Relaxed structures from a DFT study of Ba on Ce's site in CeO2 (Fm-3m)

They can include metastable forms and reference structures, such as a clean host or a free molecule. Learned potentials proposed many of the starting structures, and made any amorphous part.

A periodic cell (BaCe19O40, charge +2), relaxed in DD-RSH-CAM:
60
Lattice="-2.7188 5.4377 8.1565 8.1565 5.4377 2.7188 -8.1565 5.4377 -2.7188" pbc="T T T"
O -4.375 6.796 -1.406
Ce -2.978 8.138 -0.218
Ce -2.661 2.757 -0.03
Ce -5.348 5.301 0.102
Ba -0.01 10.886 0.05
O 0.788 2.595 0.829
O -1.037 8.428 0.967
O -6.868 6.77 1.092
O 1.262 3.879 1.252
O 3.946 4.126 1.319
O -4.104 6.783 1.346
O -1.338 7.06 1.276
O -3.924 9.546 1.33
O -4.075 4.064 1.361
O -1.404 4.329 1.373
O 1.366 6.597 1.433
O 1.566 9.405 1.54
Ce -5.428 8.19 2.697
Ce -2.773 5.468 2.781
Ce 2.801 5.508 2.774
Ce -2.811 11.001 2.83
Ce -0.185 2.798 2.889
Ce 0.172 8.094 2.882
O -1.318 9.592 3.834
O -4.092 6.847 4.037
O -1.36 6.801 4.014
O -9.421 9.401 4.009
O -1.404 4.126 4.113
O 1.402 4.084 4.084
O 1.391 6.795 4.143
O 4.014 6.812 4.067
O -6.781 9.52 4.099
O -4.109 9.545 4.075
O -4.048 12.27 4.08
O 1.39 9.502 4.187
O -1.393 12.303 4.236
O 6.613 6.902 4.31
Ce -2.715 8.157 5.406
Ce -5.458 10.826 5.426
Ce -0.007 10.926 5.378
Ce 0.01 5.425 5.477
Ce 2.773 8.177 5.473
Ce -2.77 13.651 5.534
O -1.207 6.868 6.63
O -1.321 9.588 6.636
O -4.16 6.953 6.676
O 1.331 12.275 6.663
O 1.455 6.813 6.797
O -6.67 9.53 6.819
O -4.006 9.548 6.785
O 1.402 9.56 6.785
O 4.101 9.579 6.755
O -4.218 12.207 6.775
O -1.432 12.243 6.886
Ce 0.095 8.216 7.905
Ce -2.742 10.893 8.042
Ce 2.716 10.944 8.144
Ce -0.011 13.579 8.152
O 3.867 9.486 9.379
O 1.356 12.269 9.502

A periodic cell (BaCe19O40, charge +1, net moment 1 μB), relaxed in DD-RSH-CAM:
60
Lattice="-2.7188 5.4377 8.1565 8.1565 5.4377 2.7188 -8.1565 5.4377 -2.7188" pbc="T T T"
O -3.968 6.846 -1.324
O -6.624 6.961 -1.29
Ce -2.74 2.723 0.008
Ce -5.415 5.451 0.007
Ce 0.048 5.457 0.087
Ce -2.641 8.191 0.063
O -1.357 4.068 1.307
O -4.049 6.763 1.334
O -4.077 4.067 1.356
O 4.086 4.107 1.414
O 1.381 4.171 1.444
O -6.793 6.711 1.392
O 1.386 6.836 1.358
O 4.061 6.782 1.403
O -4.031 9.515 1.379
O -1.383 9.433 1.458
O 1.491 9.44 1.505
O -1.305 6.757 1.65
Ce -2.759 5.306 2.636
Ce -0.005 2.685 2.71
Ce -5.333 8.053 2.698
Ce 0.131 8.253 2.673
Ce -2.687 10.9 2.716
Ce 2.758 5.471 2.755
O -1.28 4.131 4.007
O -3.943 6.818 4.014
O -9.303 9.311 3.971
O 1.468 3.942 4.103
O 1.329 6.71 4.088
O 4.034 6.804 4.13
O -6.651 9.446 4.11
O -1.349 9.523 4.134
O -4.079 9.598 4.067
O -1.353 12.246 4.141
O 6.696 6.898 4.211
O 1.386 9.466 4.159
O -4.121 12.273 4.162
O -1.319 6.796 4.71
Ce 0.284 5.11 5.449
Ce 2.693 8.132 5.483
Ce -2.949 8.455 5.458
Ce 0.018 10.852 5.465
Ce -5.469 10.968 5.505
Ce -2.697 13.566 5.468
O -1.406 6.707 5.998
O -4.201 7.02 6.678
O 4.108 9.512 6.738
O -6.769 9.544 6.8
O -4.112 9.677 6.804
O -1.288 12.089 6.836
O 1.453 12.205 6.817
O 1.245 6.753 6.854
O -1.395 9.348 6.91
O 1.391 9.511 6.862
O -3.979 12.293 6.953
Ba -2.671 5.467 8.114
Ce 2.787 10.888 8.145
Ce 0.067 13.53 8.181
Ce 0.114 8.295 8.33
O 3.993 9.444 9.369

A periodic cell (BaCe19O40), relaxed in DD-RSH-CAM:
60
Lattice="-2.7188 5.4377 8.1565 8.1565 5.4377 2.7188 -8.1565 5.4377 -2.7188" pbc="T T T"
O -4.029 4.103 -1.341
O -3.942 6.825 -1.309
O -6.593 6.959 -1.264
Ce -2.719 2.743 0.029
Ce -5.395 5.455 0.035
Ce 0.036 5.454 0.088
Ce -2.628 8.183 0.071
O -1.354 4.093 1.332
O -4.078 4.09 1.389
O 4.091 4.104 1.428
O 1.383 4.175 1.44
O -6.789 6.734 1.411
O -4.043 6.794 1.363
O 1.375 6.843 1.384
O 4.053 6.78 1.413
O -4.04 9.537 1.387
O -1.377 9.44 1.476
O 1.5 9.445 1.543
O -1.309 6.774 1.563
Ce 0.003 2.695 2.734
Ce -2.722 5.367 2.715
Ce -5.364 8.104 2.723
Ce 0.11 8.239 2.721
Ce -2.675 10.902 2.723
Ce 2.764 5.476 2.764
O -1.286 4.062 4.019
O -4.046 6.813 4.031
O -9.298 9.267 3.998
O 1.436 3.994 4.111
O 1.405 6.744 4.111
O 4.078 6.825 4.13
O -6.659 9.506 4.108
O -4.046 9.567 4.075
O -1.329 9.56 4.136
O 6.729 6.91 4.227
O 1.383 9.48 4.178
O -1.359 12.236 4.161
O -4.139 12.267 4.152
O -1.359 6.753 4.333
Ce 0.219 5.223 5.437
Ce -2.86 8.367 5.437
Ce 2.722 8.16 5.482
Ce -5.44 10.932 5.505
Ce 0.028 10.86 5.479
Ce -2.688 13.576 5.474
O -1.711 6.404 5.679
O -4.228 7.028 6.717
O 4.138 9.52 6.766
O -4.063 9.66 6.796
O 1.412 12.241 6.837
O 1.188 6.781 6.868
O -1.354 9.258 6.897
O 1.422 9.541 6.877
O -1.294 12.044 6.858
O -3.974 12.287 6.929
Ba -2.636 5.489 8.095
Ce 2.791 10.91 8.166
Ce 0.06 13.542 8.199
Ce 0.133 8.28 8.335
O 3.995 9.444 9.393

A periodic cell (BaCe19O40, charge -1, net moment 1 μB), relaxed in DD-RSH-CAM:
60
Lattice="-2.7188 5.4377 8.1565 8.1565 5.4377 2.7188 -8.1565 5.4377 -2.7188" pbc="T T T"
O -6.663 6.919 -1.214
Ce -2.775 8.085 -0.113
Ce -2.723 2.744 -0.014
Ce -5.449 5.428 0.018
Ce -0.002 5.443 -0.001
O -4.084 4.072 1.336
O -1.369 4.148 1.33
O 1.325 4.095 1.347
O -4.102 6.781 1.302
O -1.379 6.866 1.349
O 4.014 4.065 1.372
O 1.347 6.748 1.394
O -6.814 6.785 1.422
O 4.035 6.775 1.387
O -4.035 9.497 1.377
O -1.426 9.47 1.419
O 1.485 9.376 1.508
Ce 0.006 2.741 2.727
Ce 2.728 5.416 2.713
Ce -2.7 5.453 2.693
Ce -5.42 8.155 2.709
Ce 0.088 8.086 2.785
Ce -2.779 10.989 2.779
O -1.35 4.087 4.029
O -4.056 6.822 3.996
O -1.341 6.774 4.046
O -9.38 9.398 3.954
O -1.362 9.512 4.044
O 1.384 4.074 4.077
O 1.354 6.792 4.09
O 4.021 6.789 4.098
O -6.742 9.511 4.077
O -4.068 9.553 4.087
O -4.056 12.269 4.081
O 6.661 6.944 4.226
O 1.358 9.507 4.156
O -1.363 12.232 4.154
Ce 0.019 5.426 5.448
Ce -2.71 8.179 5.411
Ce -5.428 10.851 5.437
Ce -2.695 13.611 5.447
Ce 2.724 8.179 5.461
Ce -0.009 10.885 5.46
O -4.211 6.924 6.642
O -1.245 6.906 6.687
O 4.093 9.549 6.746
O 1.411 6.791 6.793
O -6.745 9.515 6.778
O -4.049 9.537 6.796
O -1.352 9.545 6.787
O 1.367 9.517 6.828
O -6.753 12.214 6.762
O -4.062 12.202 6.788
O -1.35 12.217 6.847
O 1.373 12.233 6.825
Ba -2.708 5.462 8.147
Ce -0.013 8.166 8.147
Ce 2.724 10.888 8.14
Ce 0.016 13.573 8.17
O 3.939 9.389 9.384

A periodic cell (BaCe19O40, charge -2), relaxed in DD-RSH-CAM:
60
Lattice="-2.7188 5.4377 8.1565 8.1565 5.4377 2.7188 -8.1565 5.4377 -2.7188" pbc="T T T"
O -6.66 6.924 -1.217
Ba 0.001 0.001 0.001
Ce -2.729 2.732 -0.011
Ce -5.434 5.438 0.015
Ce 0.001 5.438 0.001
Ce -2.729 8.145 -0.011
O -4.086 4.076 1.334
O -1.368 4.103 1.33
O -4.086 6.801 1.335
O -1.368 6.774 1.329
O 1.33 4.103 1.369
O 4.026 4.089 1.378
O -6.801 6.792 1.42
O 1.329 6.774 1.37
O 4.026 6.787 1.377
O -4.138 9.523 1.355
O -1.501 9.391 1.497
O 1.497 9.391 1.502
Ce -0.011 2.732 2.731
Ce -2.713 5.438 2.692
Ce 2.693 5.439 2.715
Ce -0.011 8.145 2.731
Ce -5.436 8.157 2.72
Ce -2.732 10.876 2.723
O -9.373 9.39 3.943
O -1.375 4.09 4.026
O -4.072 6.792 4.018
O -1.375 6.788 4.026
O 1.335 4.076 4.088
O 1.335 6.801 4.087
O 4.019 6.792 4.074
O -6.735 9.523 4.084
O -4.052 9.513 4.071
O -1.342 9.527 4.132
O 1.355 9.522 4.14
O -4.052 12.239 4.07
O -1.341 12.226 4.132
O 6.656 6.924 4.215
Ce 0.015 5.439 5.435
Ce -2.706 8.17 5.427
Ce 2.719 8.157 5.438
Ce -5.41 10.876 5.443
Ce -2.707 13.582 5.427
Ce -0.004 10.876 5.465
O -4.214 6.924 6.656
O -1.216 6.923 6.661
O 4.084 9.523 6.737
O 1.421 6.792 6.803
O -6.743 9.527 6.781
O -4.046 9.541 6.788
O -1.349 9.54 6.829
O 1.369 9.514 6.823
O -6.743 12.225 6.781
O -4.046 12.212 6.789
O -1.349 12.211 6.829
O 1.369 12.239 6.823
Ce 2.717 10.876 8.143
Ce 0.013 8.17 8.169
Ce 0.012 13.582 8.169
O 3.943 9.391 9.374

A periodic cell (BaCe19O40, charge -1, net moment 1 μB), relaxed in DD-RSH-CAM:
60
Lattice="-2.7188 5.4377 8.1565 8.1565 5.4377 2.7188 -8.1565 5.4377 -2.7188" pbc="T T T"
O -4.112 4.067 -1.351
O -6.648 6.943 -1.218
Ce -2.744 2.739 -0.005
Ce 0.001 5.44 0.007
Ce -2.707 8.173 -0.019
Ce -5.375 5.549 0.067
O -1.358 4.093 1.336
O -4.075 6.834 1.342
O -1.368 6.758 1.349
O -4.127 9.551 1.35
O -4.067 4.118 1.354
O 1.331 4.149 1.374
O 4.029 4.078 1.356
O -6.775 6.782 1.423
O 1.351 6.867 1.386
O 1.421 9.468 1.434
O -1.487 9.385 1.504
Ce -0.014 2.742 2.728
Ce -2.717 5.41 2.715
Ce 2.694 5.451 2.707
Ce -5.413 8.178 2.72
Ce -2.734 10.887 2.719
Ce -0.112 8.081 2.781
O -1.376 4.079 4.033
O -4.081 6.784 4.03
O -1.394 6.777 4.042
O -9.366 9.371 3.961
O 1.381 9.49 4.04
O 1.338 4.064 4.09
O 1.302 6.773 4.108
O 3.997 6.825 4.062
O -6.718 9.509 4.085
O -4.045 9.512 4.076
O -1.344 9.504 4.148
O -4.049 12.227 4.071
O -1.33 12.215 4.127
O 6.644 6.918 4.214
Ce 2.711 8.152 5.425
Ce -0.006 10.854 5.434
Ce -2.704 13.571 5.428
Ce 0.021 5.425 5.455
Ce -2.727 8.165 5.456
Ce -5.413 10.882 5.451
O -4.19 6.911 6.684
O -1.213 6.913 6.668
O 4.079 9.504 6.748
O 1.424 6.787 6.822
O -4.089 9.548 6.797
O -1.372 9.526 6.838
O 1.359 9.513 6.776
O -6.718 12.226 6.807
O -4.026 12.22 6.794
O -1.321 12.179 6.815
O 1.374 12.232 6.808
Ba -2.729 5.462 8.15
Ce 2.73 10.864 8.143
Ce 0.069 13.519 8.074
Ce 0.008 8.176 8.155
O 3.955 9.401 9.385
O 1.329 12.202 9.503

A periodic cell (BaCe19O40, charge +1, net moment 1 μB), relaxed in HSE06:
60
Lattice="-2.7188 5.4377 8.1565 8.1565 5.4377 2.7188 -8.1565 5.4377 -2.7188" pbc="T T T"
O -6.74 6.932 -1.211
Ce -3.008 8.17 -0.299
Ce -2.764 2.775 -0.003
Ce -5.459 5.464 0.024
O 1.261 4.084 1.284
O 3.893 4.111 1.306
O -1.416 4.39 1.334
O -4.072 6.808 1.276
O -1.322 8.778 1.281
O -3.994 9.574 1.304
O -4.102 4.073 1.381
O -6.818 6.825 1.426
O 1.252 6.758 1.44
O 3.979 6.819 1.411
O -1.397 7.475 1.352
O 1.479 9.429 1.565
Ce -0.004 2.765 2.731
Ce 2.688 5.463 2.723
Ba 8.098 5.455 2.737
Ce -5.443 8.184 2.696
Ce -2.808 5.378 2.785
Ce -2.825 11.036 2.811
Ce 0.239 8.162 2.985
O -1.334 9.586 3.927
O -4.106 6.824 3.996
O -1.356 6.785 3.975
O -9.43 9.4 4.01
O -4.083 9.555 4.048
O -1.389 4.08 4.078
O 1.375 4.098 4.057
O 4.013 6.819 4.14
O -6.777 9.526 4.078
O -4.079 12.259 4.137
O 1.39 6.794 4.177
O 6.637 6.996 4.228
O 1.394 9.555 4.217
O -1.393 12.268 4.173
Ce -2.759 8.157 5.373
Ce -5.463 10.837 5.444
Ce -0.018 5.416 5.465
Ce 2.724 8.182 5.53
Ce -0.013 10.937 5.453
Ce -2.717 13.608 5.498
O -4.252 6.93 6.643
O -1.313 6.892 6.644
O -1.386 9.54 6.705
O -6.874 12.212 6.691
O 1.369 6.795 6.804
O -6.754 9.532 6.802
O -4.054 9.519 6.769
O 1.336 9.537 6.829
O 4.077 9.547 6.785
O 1.337 12.274 6.826
O -4.132 12.199 6.876
O -1.371 12.215 6.854
Ce -0.1 8.154 8.075
Ce -2.673 10.813 8.063
Ce 2.656 10.94 8.143
Ce -0.021 13.598 8.195
O 3.841 9.429 9.387

A periodic cell (BaCe19O40, charge +1, net moment 1 μB), relaxed in DD-RSH-CAM:
60
Lattice="-2.7188 5.4377 8.1565 8.1565 5.4377 2.7188 -8.1565 5.4377 -2.7188" pbc="T T T"
O -6.73 6.928 -1.214
Ce -3.01 8.173 -0.3
Ce -2.765 2.779 -0.002
Ce -5.46 5.467 0.023
O 1.258 4.075 1.281
O 3.892 4.112 1.314
O -1.418 4.397 1.335
O -4.073 6.809 1.284
O -1.391 7.467 1.346
O -1.303 8.756 1.262
O -3.984 9.573 1.312
O -4.105 4.071 1.375
O -6.821 6.826 1.418
O 1.263 6.756 1.441
O 3.992 6.821 1.41
O 1.484 9.422 1.567
Ce 0.005 2.763 2.727
Ce 2.688 5.464 2.725
Ba 8.098 5.461 2.738
Ce -5.443 8.184 2.694
Ce -2.815 5.363 2.793
Ce -2.832 11.047 2.824
Ce 0.237 8.165 2.988
O -1.329 9.59 3.916
O -4.118 6.821 3.999
O -1.369 6.784 3.972
O -9.433 9.399 4.01
O -1.389 4.082 4.082
O 1.379 4.099 4.054
O 3.999 6.819 4.132
O -6.78 9.526 4.076
O -4.088 9.552 4.056
O -4.075 12.257 4.129
O 1.378 6.799 4.177
O 6.634 7.009 4.236
O 1.391 9.552 4.218
O -1.394 12.269 4.181
Ce -2.767 8.146 5.372
Ce -5.465 10.833 5.445
Ce -0.019 5.412 5.467
Ce 2.718 8.182 5.53
Ce -0.013 10.942 5.451
Ce -2.711 13.609 5.508
O -4.241 6.937 6.638
O -1.302 6.89 6.641
O -1.393 9.542 6.706
O -6.869 12.217 6.696
O 1.376 6.797 6.809
O -6.755 9.538 6.798
O -4.055 9.518 6.774
O 1.332 9.537 6.832
O 4.077 9.545 6.779
O 1.333 12.276 6.821
O -4.13 12.202 6.868
O -1.369 12.217 6.857
Ce -0.098 8.151 8.072
Ce -2.667 10.799 8.053
Ce 2.655 10.944 8.147
Ce -0.023 13.6 8.197
O 3.837 9.432 9.378
